Computed properties of TiRu2Al3 (P4/mmm)

This crystal was modelled from TiCo2Al3 (P4/mmm) by replacing Co by Ru.

Method
Structure relaxed by r2SCAN in our DFT code. Relaxed separately: the hybrid HSE06 (our DFT code).

Computing times, on virtual CPUs of a shared AMD EPYC server
Method | k-points | One run
r2SCAN (our DFT code) | 14×14×4 | 50 s on 1 CPU
rSCAN (VASP) | 14×14×4 | not given
OFR2 (VASP) | 14×14×4 | not given
HISS (our DFT code) | 11×11×3 | 65 s on 2 CPUs
HSE06 (our DFT code) | 11×11×3 | 58 s on 2 CPUs
One run is the wall time to compute the 6-atom cell from scratch, at fixed geometry with those k-points, plus any analysis of its bands, orbitals and charges, which differs between methods.

The plasma energy is the unscreened one, from the bands' slopes on the Fermi surface, which was sampled on a fine grid of its own, and not on the k-mesh. It is not the plasmon's energy, which is shifted by transitions between bands. Among metals that have been measured, Drude fits to optical data mostly come within 10% of such values for simple and noble metals. They are up to about 40% lower for transition metals and their compounds, and lower still for strongly correlated ones. The mean over directions is a root mean square. The resistivity is only the part that phonons cause in a perfect, ordered crystal, by the Boltzmann equation with harmonic phonons and no thermal expansion. In tests, half of 74 compounds measured 1.1 to 2 times r2SCAN's value, or 1.2 to 2.1 times PBEsol's, in part from their defects. A quarter measured more, carbides often several times as much, and a few about a third less than was computed. The mean over directions is the inverse of the mean conductivity, and is near a polycrystal's value. HSE06 tends to make a metal's bands too wide and its moments too large, so a GGA is often nearer to measurement.

Properties
Property | Method and value
Formation energy (eV/atom) | r2SCAN gives −0.637, HSE06 gives −0.730
Volume per atom (Å³) | r2SCAN gives 14.28, HSE06 gives 14.16
Resistivity from phonons at 300 K (mean over directions), in μΩ cm | r2SCAN gives 24.2
Drude plasma energy (mean over directions), in eV | r2SCAN gives 4.57

It has no band gap in r2SCAN, and the states at the Fermi level are mainly Ti d and Ru d. It has none in HISS or HSE06 either.

Stability
At 0 K, r2SCAN finds no imaginary vibration in a supercell of 300 atoms.

Structure
The crystal is tetragonal, P4/mmm (No. 123), with a = 3.019 Å, c = 9.405 Å. Its sites are Al 1d (1/2, 1/2, 1/2), 2h (1/2, 1/2, 0.199); Ti 1a (0, 0, 0); Ru 2g (0, 0, 0.339).